Relaxed structures: InGa7P2As6

One point defect at a time was put into InGa7P2As6: As vacancy (site 2 of 3); Ga interstitial. The perfect cell has 32 atoms. Its lattice was held, and the atoms relaxed.

InGa7P2As6 (Cmm2), relaxed in r2SCAN:
{"group": "Cmm2", "cell": {"a": 8.011, "b": 8.012, "c": 11.343}, "sites": [["As", "4d", 0.239, 0, 0.6365], ["As", "4d", 0.2483, 0.5, 0.1185], ["As", "4e", 0, 0.2386, 0.3677], ["Ga", "2a", 0, 0, 0.5024], ["Ga", "2a", 0, 0, 0.9938], ["Ga", "2b", 0, 0.5, 0.9935], ["Ga", "4c", 0.25, 0.25, 0.2434], ["Ga", "4c", 0.25, 0.25, 0.7607], ["In", "2b", 0, 0.5, 0.502], ["P", "4e", 0, 0.2515, 0.8773]]}

InGa7P2As6 (Cmm2), relaxed in PBEsol:
{"group": "Cmm2", "cell": {"a": 7.995, "b": 7.996, "c": 11.319}, "sites": [["As", "4d", 0.2391, 0, 0.6366], ["As", "4d", 0.2484, 0.5, 0.1184], ["As", "4e", 0, 0.2387, 0.3678], ["Ga", "2a", 0, 0, 0.5025], ["Ga", "2a", 0, 0, 0.9935], ["Ga", "2b", 0, 0.5, 0.9932], ["Ga", "4c", 0.25, 0.25, 0.2433], ["Ga", "4c", 0.25, 0.25, 0.761], ["In", "2b", 0, 0.5, 0.5021], ["P", "4e", 0, 0.2515, 0.8772]]}

A neutral As vacancy (site 2 of 3) in InGa7P2As6 (Cmm2), 32-atom cell, spin-polarized, relaxed in r2SCAN:
31
Lattice="8.0112 0 0 0 -8.0122 0 -4.0056 4.0061 -11.3431" pbc="T T T"
Ga 0.027 -4.006 -11.336
Ga 0.048 0 -11.268
Ga -3.959 -4.006 -11.227
Ga -3.888 0 -11.149
P 0.074 -2.036 -9.964
P 0.074 2.036 -9.964
P 4.151 -2.039 -9.834
P 4.151 2.039 -9.834
Ga 2.083 -2.006 -8.625
Ga 2.083 2.006 -8.625
Ga -1.816 -2.092 -8.454
Ga -1.816 2.092 -8.454
As 1.943 -4.006 -7.207
As -1.849 0 -7.18
As 1.889 0 -7.218
In -0.686 -4.006 -6.395
In 4.008 0 -5.752
Ga -0.001 0 -5.598
Ga 3.535 -4.006 -5.39
As -0.055 -5.906 -4.358
As -0.055 -2.107 -4.358
As 4.012 -5.973 -4.115
As 4.012 -2.039 -4.115
Ga 1.898 -5.974 -2.814
Ga 6.105 -5.977 -2.761
Ga 1.898 -2.038 -2.814
Ga 6.105 -2.035 -2.761
As 1.983 0 -1.407
As 6.062 0 -1.365
As 2.024 -4.006 -1.335
As 6.115 -4.006 -1.277

A neutral As vacancy (site 2 of 3) in InGa7P2As6 (Cmm2), 32-atom cell, spin-polarized, relaxed in PBEsol:
31
Lattice="7.9954 0 0 0 -7.9964 0 -3.9977 3.9982 -11.3194" pbc="T T T"
Ga 0.023 3.998 -11.318
Ga -3.949 -3.998 -11.204
Ga 0.046 0 -11.234
Ga -3.877 0 -11.114
P 0.073 -2.037 -9.94
P 0.073 2.037 -9.94
P 4.143 -2.04 -9.808
P 4.143 2.04 -9.808
Ga 2.077 -2.011 -8.602
Ga 2.077 2.011 -8.602
Ga -1.817 -2.099 -8.44
Ga -1.817 2.099 -8.44
As 1.912 -3.998 -7.172
As -1.841 0 -7.168
As 1.877 0 -7.205
In -0.729 -3.998 -6.383
In 4 0 -5.746
Ga 0 0 -5.576
Ga 3.561 -3.998 -5.394
As -0.054 -5.873 -4.364
As -0.054 -2.124 -4.364
As 4.015 -5.966 -4.104
As 4.015 -2.03 -4.104
Ga 1.896 -5.954 -2.819
Ga 6.103 -5.963 -2.752
Ga 1.896 -2.042 -2.819
Ga 6.103 -2.033 -2.752
As 1.977 0 -1.416
As 6.055 0 -1.361
As 2.023 -3.998 -1.329
As 6.106 -3.998 -1.263

A neutral Ga interstitial in InGa7P2As6 (Cmm2), 32-atom cell, relaxed in r2SCAN:
33
Lattice="8.0112 0 0 0 -8.0122 0 -4.0056 4.0061 -11.3431" pbc="T T T"
Ga -0.021 -4.025 -11.262
Ga -0.031 0.027 -11.266
Ga 4.027 0.019 -11.262
Ga -3.975 3.979 -11.266
P -0.038 -2.012 -10.018
P 4.043 -1.994 -10.018
P -0.025 2.019 -9.941
P 4.031 1.987 -9.941
Ga 2.003 -2.003 -8.826
Ga -2.003 -2.003 -8.68
Ga 2.003 2.003 -8.689
Ga -2.003 2.003 -8.632
As -2.118 -3.995 -7.261
As 2.062 -3.919 -7.287
As 1.944 -0.087 -7.287
As -1.888 -0.012 -7.261
Ga 4.032 -3.982 -5.7
In -0.089 -3.919 -5.694
In 4.095 -0.087 -5.694
Ga -0.027 -0.024 -5.7
Ga 2.003 2.003 -5.684
As -0.095 -6.071 -4.105
As 4.1 -5.948 -4.105
As 4.017 -2.123 -4.135
As -0.012 -1.883 -4.135
Ga 2.003 -2.003 -2.768
Ga 2.003 -6.009 -2.708
Ga 6.008 -2.003 -2.724
Ga 6.008 -6.009 -2.568
As 1.986 -3.98 -1.353
As 2.02 -0.026 -1.353
As 6.017 -3.966 -1.273
As 6 -0.04 -1.273

A neutral Ga interstitial in InGa7P2As6 (Cmm2), 32-atom cell, relaxed in PBEsol:
33
Lattice="7.9954 0 0 0 -7.9964 0 -3.9977 3.9982 -11.3194" pbc="T T T"
Ga -0.024 -4.02 -11.236
Ga -0.034 0.031 -11.24
Ga 4.022 0.022 -11.236
Ga -3.963 3.967 -11.24
P -0.041 -2.007 -10.001
P 4.039 -1.991 -10.001
P -0.024 2.014 -9.915
P 4.022 1.984 -9.915
Ga 1.999 -1.999 -8.823
Ga -1.999 -1.999 -8.66
Ga 1.999 1.999 -8.66
Ga -1.999 1.999 -8.613
As 2.056 -3.901 -7.275
As 1.942 -0.097 -7.275
As -2.114 -3.987 -7.246
As -1.884 -0.011 -7.246
Ga 4.021 -3.978 -5.691
In -0.088 -3.913 -5.682
In 4.086 -0.085 -5.682
Ga -0.023 -0.02 -5.691
Ga 1.999 1.999 -5.676
As -0.104 -6.059 -4.096
As 4.102 -5.936 -4.096
As 4.008 -2.121 -4.128
As -0.01 -1.878 -4.128
Ga 1.999 -1.999 -2.763
Ga 1.999 -5.997 -2.717
Ga 5.997 -1.999 -2.723
Ga 5.997 -5.997 -2.547
As 1.982 -3.975 -1.353
As 2.016 -0.023 -1.353
As 6.004 -3.952 -1.264
As 5.989 -0.046 -1.264
